Relaxed structures: TiPtGe

In TiPtGe, every Ge atom was replaced by Si or Sn. Each began in the structure of TiPtGe, and the atoms and the lattice relaxed within its symmetry.

TiPtGe (F-43m), relaxed in AM05 (SIESTA):
{"group": "F-43m", "cell": {"a": 5.928}, "sites": [["Ge", "4b", 0, 0, 0.5], ["Pt", "4c", 0.25, 0.25, 0.25], ["Ti", "4a", 0, 0, 0]]}

TiPtSn (F-43m), relaxed in AM05 (SIESTA):
{"group": "F-43m", "cell": {"a": 6.166}, "sites": [["Pt", "4c", 0.25, 0.25, 0.25], ["Sn", "4b", 0, 0, 0.5], ["Ti", "4a", 0, 0, 0]]}

TiPtSn (F-43m), held on the lattice of TiPtGe, relaxed in LDA (GPAW):
{"group": "F-43m", "cell": {"a": 5.872}, "sites": [["Pt", "4c", 0.25, 0.25, 0.25], ["Sn", "4b", 0, 0, 0.5], ["Ti", "4a", 0, 0, 0]]}

TiPtSn (F-43m), held on the lattice of TiPtGe, relaxed in AM05 (SIESTA):
{"group": "F-43m", "cell": {"a": 5.928}, "sites": [["Pt", "4c", 0.25, 0.25, 0.25], ["Sn", "4b", 0, 0, 0.5], ["Ti", "4a", 0, 0, 0]]}
